Crystal record: W2GeSiO8 (I-4)

This crystal was built from Sn2GeSiO8 (I-4; itself made from HfGeO4 by substitution) by replacing Sn by W.

The geometry is from r2SCAN (VASP, 520 eV cutoff) under symmetry constraints. Values from the machine-learned potential SevenNet-l3i5 follow a separate relaxation.

Computing times, on virtual CPUs of a shared server
Method | k-points | Work | Runs | Total CPU time
r2SCAN (VASP) | 7×7×7 | 6 cells of 12 atoms, relaxed | 50 | 3.8 h
r2SCAN+rVV10 (VASP) | 7×7×7 | 6 cells of 12 atoms, fixed geometry | 7 | 73 min
SevenNet-l3i5 | n/a | 6 cells of 12 atoms, relaxed, some with phonons and elastic constants | 333 | 17 min
This crystal was computed as one of a series. A total includes any relaxation, mostly from another method's geometry, and further runs for band edges, spin states, other properties or references, whose cells and meshes can differ.

The density of states is a broadened average over interpolated bands, and can be 20% or more from the value at the Fermi level itself.

The crystal is tetragonal (I-4). Its primitive cell in POSCAR format:
W2GeSiO8
1.0
-1.8502 -2.9419 3.4753
-1.8502 -2.9419 -3.4753
2.45 -5.6464 0
O Si Ge W
8 1 1 2
Direct
0.1323 0.0387 0.3288
0.7489 0.8881 0.811
0.4401 0.3009 0.811
0.5389 0.6325 0.3288
0.6991 0.2511 0.189
0.9613 0.4611 0.6712
0.3675 0.8677 0.6712
0.1119 0.5599 0.189
0.25 0.75 0.5
0 0 0
0.5 0.5 0
0.75 0.25 0.5

Property | r2SCAN | SevenNet-l3i5
Formation energy (eV/atom) | −1.931 | n/a
Volume per atom (Å³) | 10.23 | 10.26
Bulk modulus (GPa) | n/a | 242
Density of states within 0.4 eV of E_F (states/eV per atom) | 0.40 | n/a

It has no band gap in r2SCAN, and the states at the Fermi level are mainly W d.

At 0 K, SevenNet-l3i5 finds no imaginary vibration in a supercell of 48 atoms.